Relaxed structures: La2Hf2O7

In La2Hf2O7, every La atom was replaced by Al, Sc, Y or Lu. Each began in the structure of La2Hf2O7, and the atoms and the lattice relaxed within its symmetry.

La2Hf2O7 (C2/m), relaxed in HSE06:
{"group": "C2/m", "cell": {"a": 7.084, "b": 10.114, "c": 5.642, "beta": 100.93}, "sites": [["Hf", "4i", 0.2476, 0.5, 0.6021], ["La", "4g", 0, 0.3089, 0], ["O", "2c", 0, 0, 0.5], ["O", "4i", 0.0587, 0.5, 0.284], ["O", "8j", 0.2298, 0.1621, 0.2023]]}

Al2Hf2O7 (C2/m), unstable to distortion according to a learned potential, relaxed in r2SCAN+D3(BJ)-ATM:
{"group": "C2/m", "cell": {"a": 7.514, "b": 7.176, "c": 5.181, "beta": 106.87}, "sites": [["Al", "4g", 0, 0.3162, 0], ["Hf", "4i", 0.2469, 0.5, 0.5342], ["O", "2c", 0, 0, 0.5], ["O", "4i", 0.0257, 0.5, 0.769], ["O", "8j", 0.194, 0.2278, 0.2317]]}

Sc2Hf2O7 (C2/m), relaxed in r2SCAN+D3(BJ)-ATM:
{"group": "C2/m", "cell": {"a": 6.656, "b": 8.89, "c": 5.434, "beta": 100.29}, "sites": [["Hf", "4i", 0.241, 0.5, 0.602], ["O", "2c", 0, 0, 0.5], ["O", "4i", 0.0568, 0.5, 0.258], ["O", "8j", 0.2293, 0.1841, 0.1968], ["Sc", "4g", 0, 0.3101, 0]]}

Y2Hf2O7 (C2/m), relaxed in HSE06:
{"group": "C2/m", "cell": {"a": 6.855, "b": 9.52, "c": 5.546, "beta": 100.16}, "sites": [["Hf", "4i", 0.2438, 0.5, 0.6036], ["O", "2c", 0, 0, 0.5], ["O", "4i", 0.0585, 0.5, 0.2723], ["O", "8j", 0.2304, 0.1716, 0.1973], ["Y", "4g", 0, 0.3096, 0]]}

Y2Hf2O7 (C2/m), relaxed in r2SCAN+D3(BJ)-ATM:
{"group": "C2/m", "cell": {"a": 6.889, "b": 9.417, "c": 5.523, "beta": 99.76}, "sites": [["Hf", "4i", 0.2427, 0.5, 0.5988], ["O", "2c", 0, 0, 0.5], ["O", "4i", 0.0585, 0.5, 0.2702], ["O", "8j", 0.2327, 0.1735, 0.2022], ["Y", "4g", 0, 0.3081, 0]]}

Lu2Hf2O7 (C2/m), relaxed in HSE06:
{"group": "C2/m", "cell": {"a": 6.793, "b": 9.386, "c": 5.526, "beta": 100.23}, "sites": [["Hf", "4i", 0.2435, 0.5, 0.6044], ["Lu", "4g", 0, 0.3106, 0], ["O", "2c", 0, 0, 0.5], ["O", "4i", 0.0585, 0.5, 0.2692], ["O", "8j", 0.2301, 0.1741, 0.1962]]}

Lu2Hf2O7 (C2/m), relaxed in r2SCAN+D3(BJ)-ATM:
{"group": "C2/m", "cell": {"a": 6.806, "b": 9.252, "c": 5.497, "beta": 99.91}, "sites": [["Hf", "4i", 0.2423, 0.5, 0.6001], ["Lu", "4g", 0, 0.3095, 0], ["O", "2c", 0, 0, 0.5], ["O", "4i", 0.0583, 0.5, 0.2663], ["O", "8j", 0.2323, 0.1767, 0.2004]]}

Lu2Hf2O7 (C2/m), held on the lattice of La2Hf2O7, relaxed in HSE06:
{"group": "C2/m", "cell": {"a": 7.084, "b": 10.112, "c": 5.642, "beta": 100.93}, "sites": [["Hf", "4i", 0.2498, 0.5, 0.6147], ["Lu", "4g", 0, 0.3116, 0], ["O", "2c", 0, 0, 0.5], ["O", "4i", 0.0594, 0.5, 0.2782], ["O", "8j", 0.2254, 0.1641, 0.1823]]}

Lu2Hf2O7 (C2/m), held on the lattice of La2Hf2O7, relaxed in PBEsol:
{"group": "C2/m", "cell": {"a": 7.079, "b": 10.031, "c": 5.599, "beta": 100.67}, "sites": [["Hf", "4i", 0.2491, 0.5, 0.6136], ["Lu", "4g", 0, 0.3121, 0], ["O", "2c", 0, 0, 0.5], ["O", "4i", 0.0588, 0.5, 0.2754], ["O", "8j", 0.2253, 0.165, 0.1819]]}

Lu2Hf2O7 (C2/m), held on the lattice of La2Hf2O7, relaxed in r2SCAN:
{"group": "C2/m", "cell": {"a": 7.124, "b": 10.094, "c": 5.624, "beta": 100.79}, "sites": [["Hf", "4i", 0.2498, 0, 0.3867], ["Lu", "4g", 0, 0.3121, 0], ["O", "2c", 0, 0, 0.5], ["O", "4i", 0.0598, 0.5, 0.2762], ["O", "8j", 0.2255, 0.1643, 0.1825]]}

Lu2Hf2O7 (C2/m), held on the lattice of La2Hf2O7, relaxed in r2SCAN+D3(BJ)-ATM:
{"group": "C2/m", "cell": {"a": 7.128, "b": 10.041, "c": 5.609, "beta": 100.6}, "sites": [["Hf", "4i", 0.2499, 0.5, 0.6121], ["Lu", "4g", 0, 0.312, 0], ["O", "2c", 0, 0, 0.5], ["O", "4i", 0.0597, 0.5, 0.2754], ["O", "8j", 0.2258, 0.1648, 0.1834]]}
